Relaxed structures: InGa3Te3Se

In InGa3Te3Se, one Se atom in 4 was replaced by S, As or Bi. All runs used one cell of 32 atoms, in which the atoms and the lattice relaxed.

InGa3Te3Se (P3m1), relaxed in rev-vdW-DF2 (VASP):
{"group": "P3m1", "cell": {"a": 4.091, "c": 17.038}, "sites": [["Ga", "1b", "1/3", "2/3", 0.6756], ["Ga", "1b", "1/3", "2/3", 0.8192], ["Ga", "1c", "2/3", "1/3", 0.1755], ["In", "1c", "2/3", "1/3", 0.33], ["Se", "1b", "1/3", "2/3", 0.4046], ["Te", "1b", "1/3", "2/3", 0.0998], ["Te", "1c", "2/3", "1/3", 0.6003], ["Te", "1c", "2/3", "1/3", 0.8949]]}

S substituting for Se in InGa3Te3Se (P3m1), 1 in 4, relaxed in r2SCAN+D3(BJ) (VASP):
{"group": "P3m1", "cell": {"a": 8.098, "c": 17.014}, "sites": [["Ga", "1a", 0, 0, 0.1816], ["Ga", "1a", 0, 0, 0.324], ["Ga", "1c", "2/3", "1/3", 0.823], ["Ga", "3d", 0.0002, 0.5001, 0.182], ["Ga", "3d", 0.0003, 0.5002, 0.3243], ["Ga", "3d", 0.166, 0.3321, 0.8228], ["In", "1c", "2/3", "1/3", 0.6697], ["In", "3d", 0.1645, 0.329, 0.6692], ["S", "1a", 0, 0, 0.6051], ["Se", "3d", 0, 0.5, 0.5964], ["Te", "1a", 0, 0, 0.8983], ["Te", "1c", "2/3", "1/3", 0.1075], ["Te", "1c", "2/3", "1/3", 0.3981], ["Te", "3d", 0.0004, 0.5002, 0.8971], ["Te", "3d", 0.1664, 0.3328, 0.3985], ["Te", "3d", 0.1668, 0.3335, 0.1072]]}

S substituting for Se in InGa3Te3Se (P3m1), 1 in 4, relaxed in rev-vdW-DF2 (VASP):
{"group": "P3m1", "cell": {"a": 8.164, "c": 17.0}, "sites": [["Ga", "1a", 0, 0, 0.1808], ["Ga", "1a", 0, 0, 0.3246], ["Ga", "1c", "2/3", "1/3", 0.824], ["Ga", "3d", 0.0001, 0.5001, 0.1809], ["Ga", "3d", 0.0003, 0.5002, 0.3249], ["Ga", "3d", 0.1661, 0.3321, 0.8237], ["In", "1c", "2/3", "1/3", 0.6694], ["In", "3d", 0.1644, 0.3288, 0.6687], ["S", "1a", 0, 0, 0.6032], ["Se", "3d", 0.5001, 0.0002, 0.5944], ["Te", "1a", 0, 0, 0.9007], ["Te", "1c", "2/3", "1/3", 0.1048], ["Te", "1c", "2/3", "1/3", 0.4001], ["Te", "3d", 0.0005, 0.5002, 0.8996], ["Te", "3d", 0.1664, 0.3329, 0.4005], ["Te", "3d", 0.1667, 0.3334, 0.1047]]}

As substituting for Se in InGa3Te3Se (P3m1), 1 in 4, spin-polarized, relaxed in r2SCAN+D3(BJ) (VASP):
{"group": "P3m1", "cell": {"a": 8.152, "c": 16.714}, "sites": [["As", "1a", 0, 0, 0.5875], ["Ga", "1a", 0, 0, 0.1812], ["Ga", "1a", 0, 0, 0.3265], ["Ga", "1c", "2/3", "1/3", 0.8247], ["Ga", "3d", 0.0003, 0.5001, 0.3269], ["Ga", "3d", 0.0005, 0.5002, 0.1813], ["Ga", "3d", 0.1665, 0.3331, 0.8228], ["In", "1c", "2/3", "1/3", 0.6681], ["In", "3d", 0.1584, 0.3168, 0.6657], ["Se", "3d", 0.0019, 0.501, 0.5988], ["Te", "1a", 0, 0, 0.899], ["Te", "1c", "2/3", "1/3", 0.1068], ["Te", "1c", "2/3", "1/3", 0.4009], ["Te", "3d", 0.0008, 0.5004, 0.8987], ["Te", "3d", 0.1664, 0.3327, 0.4011], ["Te", "3d", 0.1667, 0.3334, 0.1064]]}

As substituting for Se in InGa3Te3Se (P3m1), 1 in 4, spin-polarized, relaxed in rev-vdW-DF2 (VASP):
{"group": "P3m1", "cell": {"a": 8.216, "c": 16.723}, "sites": [["As", "1a", 0, 0, 0.5845], ["Ga", "1a", 0, 0, 0.1802], ["Ga", "1a", 0, 0, 0.3268], ["Ga", "1c", "2/3", "1/3", 0.8258], ["Ga", "3d", 0.0001, 0.5, 0.3274], ["Ga", "3d", 0.0004, 0.5002, 0.1805], ["Ga", "3d", 0.1667, 0.3333, 0.8236], ["In", "1c", "2/3", "1/3", 0.6679], ["In", "3d", 0.1579, 0.3157, 0.6653], ["Se", "3d", 0.002, 0.501, 0.5971], ["Te", "1a", 0, 0, 0.9013], ["Te", "1c", "2/3", "1/3", 0.1044], ["Te", "1c", "2/3", "1/3", 0.403], ["Te", "3d", 0.0009, 0.5004, 0.9013], ["Te", "3d", 0.1663, 0.3327, 0.403], ["Te", "3d", 0.1667, 0.3334, 0.1039]]}

Bi substituting for Se in InGa3Te3Se (P3m1), 1 in 4, spin-polarized, relaxed in r2SCAN+D3(BJ) (VASP):
{"group": "P3m1", "cell": {"a": 8.196, "c": 16.904}, "sites": [["Bi", "1a", 0, 0, 0.5742], ["Ga", "1a", 0, 0, 0.179], ["Ga", "1a", 0, 0, 0.3226], ["Ga", "1c", "2/3", "1/3", 0.8269], ["Ga", "3d", 0.1667, 0.3335, 0.8263], ["Ga", "3d", 0.5001, 0.0002, 0.1794], ["Ga", "3d", 0.5009, 0.0017, 0.3233], ["In", "1c", "2/3", "1/3", 0.6718], ["In", "3d", 0.1614, 0.3228, 0.671], ["Se", "3d", 0.0021, 0.501, 0.6045], ["Te", "1a", 0, 0, 0.9007], ["Te", "1c", "2/3", "1/3", 0.1059], ["Te", "1c", "2/3", "1/3", 0.3978], ["Te", "3d", 0.1668, 0.3336, 0.3958], ["Te", "3d", 0.1669, 0.3337, 0.106], ["Te", "3d", 0.5, 0.0001, 0.9006]]}

Bi substituting for Se in InGa3Te3Se (P3m1), 1 in 4, spin-polarized, relaxed in rev-vdW-DF2 (VASP):
{"group": "P3m1", "cell": {"a": 8.262, "c": 16.906}, "sites": [["Bi", "1a", 0, 0, 0.5715], ["Ga", "1a", 0, 0, 0.178], ["Ga", "1a", 0, 0, 0.323], ["Ga", "1c", "2/3", "1/3", 0.8279], ["Ga", "3d", 0.1669, 0.3338, 0.827], ["Ga", "3d", 0.5001, 0.0003, 0.1786], ["Ga", "3d", 0.501, 0.0019, 0.3241], ["In", "1c", "2/3", "1/3", 0.6713], ["In", "3d", 0.1608, 0.3215, 0.6704], ["Se", "3d", 0.0023, 0.5011, 0.6026], ["Te", "1a", 0, 0, 0.9028], ["Te", "1c", "2/3", "1/3", 0.1036], ["Te", "1c", "2/3", "1/3", 0.4002], ["Te", "3d", 0, 0.5, 0.9031], ["Te", "3d", 0.1667, 0.3334, 0.3979], ["Te", "3d", 0.1669, 0.3338, 0.1036]]}
